Relaxed structures: GaAl2P3

In GaAl2P3, every P atom was replaced by N or Sb. Each began in the structure of GaAl2P3, and the atoms and the lattice relaxed within its symmetry.

GaAl2N3 (Imm2), relaxed in LDA (GPAW):
{"group": "Imm2", "cell": {"a": 3.116, "b": 9.347, "c": 4.4}, "sites": [["Al", "4d", 0, 0.3322, 0.0003], ["Ga", "2a", 0, 0, 0.9993], ["N", "2b", 0, 0.5, 0.7665], ["N", "4d", 0, 0.1719, 0.7417]]}

GaAl2Sb3 (Imm2), relaxed in LDA (GPAW):
{"group": "Imm2", "cell": {"a": 4.308, "b": 12.908, "c": 6.076}, "sites": [["Al", "4d", 0, 0.3336, 0.9998], ["Ga", "2a", 0, 0, 0], ["Sb", "2b", 0, 0.5, 0.2526], ["Sb", "4d", 0, 0.1658, 0.2489]]}
